Relaxed structures: BaSeS

In BaSeS, a fraction x of the Se atoms was replaced by Te. Every composition used one cell of 12 atoms with 4 of these sites, and the atoms and the lattice relaxed.

BaSeS (P21/m), relaxed in r2SCAN+D3(BJ) (VASP):
{"group": "P2_1/m", "cell": {"a": 4.364, "b": 4.36, "c": 9.765, "beta": 102.91}, "sites": [["Ba", "2e", 0.1401, 0.75, 0.2796], ["S", "2e", 0.3125, 0.75, 0.6257], ["Se", "2e", 0.432, 0.75, 0.8644]]}

BaSeS (P21/m), relaxed in rev-vdW-DF2 (VASP):
{"group": "P2_1/m", "cell": {"a": 4.355, "b": 4.34, "c": 9.701, "beta": 102.96}, "sites": [["Ba", "2e", 0.14, 0.25, 0.2795], ["S", "2e", 0.3124, 0.25, 0.6252], ["Se", "2e", 0.4348, 0.25, 0.87]]}

BaSeS (P21/m), relaxed in HSE06+D3 (VASP):
{"group": "P2_1/m", "cell": {"a": 4.353, "b": 4.345, "c": 9.915, "beta": 102.66}, "sites": [["Ba", "2e", 0.1404, 0.25, 0.2806], ["S", "2e", 0.3135, 0.25, 0.6271], ["Se", "2e", 0.43, 0.25, 0.8603]]}

Ba4TeSe3S4 (Cm), relaxed in rev-vdW-DF2 (VASP):
{"group": "Cm", "cell": {"a": 8.772, "b": 8.71, "c": 9.908, "beta": 102.9}, "sites": [["Ba", "2a", 0.193, 0.5, 0.2815], ["Ba", "2a", 0.1979, 0, 0.2881], ["Ba", "4b", 0.0531, 0.25, 0.7084], ["S", "2a", 0.2798, 0.5, 0.6162], ["S", "2a", 0.2834, 0, 0.6284], ["S", "4b", 0.468, 0.2547, 0.3759], ["Se", "2a", 0.3391, 0.5, 0.8541], ["Se", "4b", 0.4078, 0.246, 0.1354], ["Te", "2a", 0.349, 0, 0.8925]]}

Ba4TeSe3S4 (Cm), relaxed in HSE06+D3 (VASP):
{"group": "Cm", "cell": {"a": 8.767, "b": 8.73, "c": 10.083, "beta": 102.66}, "sites": [["Ba", "2a", 0.1947, 0.5, 0.2827], ["Ba", "2a", 0.1967, 0, 0.287], ["Ba", "4b", 0.0526, 0.2501, 0.7079], ["S", "2a", 0.2795, 0.5, 0.6159], ["S", "2a", 0.2837, 0, 0.6321], ["S", "4b", 0.468, 0.2526, 0.3744], ["Se", "2a", 0.3367, 0.5, 0.8444], ["Se", "4b", 0.4104, 0.2462, 0.1447], ["Te", "2a", 0.3466, 0, 0.8839]]}

Ba2TeSeS2 (Pm), relaxed in r2SCAN+D3(BJ) (VASP):
{"group": "Pm", "cell": {"a": 4.431, "b": 4.403, "c": 10.026, "beta": 102.33}, "sites": [["Ba", "1a", 0.1534, 0, 0.2993], ["Ba", "1b", 0.8535, 0.5, 0.7144], ["S", "1a", 0.3097, 0, 0.6248], ["S", "1b", 0.6928, 0.5, 0.3792], ["Se", "1a", 0.4233, 0, 0.8571], ["Te", "1b", 0.5672, 0.5, 0.1253]]}

Ba2TeSeS2 (Pm), relaxed in HSE06+D3 (VASP):
{"group": "Pm", "cell": {"a": 4.418, "b": 4.392, "c": 10.095, "beta": 102.17}, "sites": [["Ba", "1a", 0.1545, 0, 0.2996], ["Ba", "1b", 0.8522, 0.5, 0.7136], ["S", "1a", 0.3093, 0, 0.6259], ["S", "1b", 0.6932, 0.5, 0.3779], ["Se", "1a", 0.4212, 0, 0.8546], ["Te", "1b", 0.5695, 0.5, 0.1283]]}

Ba4Te3SeS4 (Cm), unstable to distortion according to a learned potential, relaxed in rev-vdW-DF2 (VASP) (doubtful: the cells may differ in a second way, such as a distortion that only some of them made, so their differences needn't come from the stated change):
{"group": "Cm", "cell": {"a": 8.883, "b": 8.783, "c": 10.234, "beta": 103.27}, "sites": [["Ba", "2a", 0.2972, 0.5, 0.6935], ["Ba", "2a", 0.3061, 0, 0.6989], ["Ba", "4b", 0.4467, 0.2508, 0.2976], ["S", "2a", 0.2152, 0.5, 0.3731], ["S", "2a", 0.22, 0, 0.3832], ["S", "4b", 0.032, 0.2435, 0.6198], ["Se", "2a", 0.1602, 0, 0.1521], ["Te", "2a", 0.1486, 0.5, 0.1148], ["Te", "4b", 0.0977, 0.2492, 0.8748]]}

Ba4Te3SeS4 (Cm), unstable to distortion according to a learned potential, relaxed in HSE06+D3 (VASP) (doubtful: the cells may differ in a second way, such as a distortion that only some of them made, so their differences needn't come from the stated change):
{"group": "Cm", "cell": {"a": 8.883, "b": 8.825, "c": 10.379, "beta": 105.01}, "sites": [["Ba", "2a", 0.3087, 0.5, 0.695], ["Ba", "2a", 0.3132, 0, 0.6989], ["Ba", "4b", 0.4374, 0.2503, 0.2969], ["S", "2a", 0.208, 0.5, 0.37], ["S", "2a", 0.2129, 0, 0.3833], ["S", "4b", 0.0397, 0.246, 0.6213], ["Se", "2a", 0.149, 0, 0.1591], ["Te", "2a", 0.1374, 0.5, 0.1218], ["Te", "4b", 0.1082, 0.2521, 0.8677]]}

BaTeS (P21/m), relaxed in r2SCAN+D3(BJ) (VASP) (doubtful: the cells may differ in a second way, such as a distortion that only some of them made, so their differences needn't come from the stated change):
{"group": "P2_1/m", "cell": {"a": 4.482, "b": 4.445, "c": 10.082, "beta": 97.58}, "sites": [["Ba", "2e", 0.196, 0.25, 0.3032], ["S", "2e", 0.2755, 0.25, 0.6221], ["Te", "2e", 0.3736, 0.25, 0.872]]}

BaTeS (P21/m), relaxed in rev-vdW-DF2 (VASP) (doubtful: the cells may differ in a second way, such as a distortion that only some of them made, so their differences needn't come from the stated change):
{"group": "P2_1/m", "cell": {"a": 4.467, "b": 4.405, "c": 10.04, "beta": 96.88}, "sites": [["Ba", "2e", 0.2049, 0.25, 0.3049], ["S", "2e", 0.2686, 0.25, 0.6226], ["Te", "2e", 0.3706, 0.25, 0.8786]]}

BaTeS (P21/m), relaxed in HSE06+D3 (VASP) (doubtful: the cells may differ in a second way, such as a distortion that only some of them made, so their differences needn't come from the stated change):
{"group": "P2_1/m", "cell": {"a": 4.467, "b": 4.438, "c": 10.177, "beta": 98.8}, "sites": [["Ba", "2e", 0.1852, 0.25, 0.3037], ["S", "2e", 0.2849, 0.25, 0.6221], ["Te", "2e", 0.3861, 0.25, 0.8677]]}
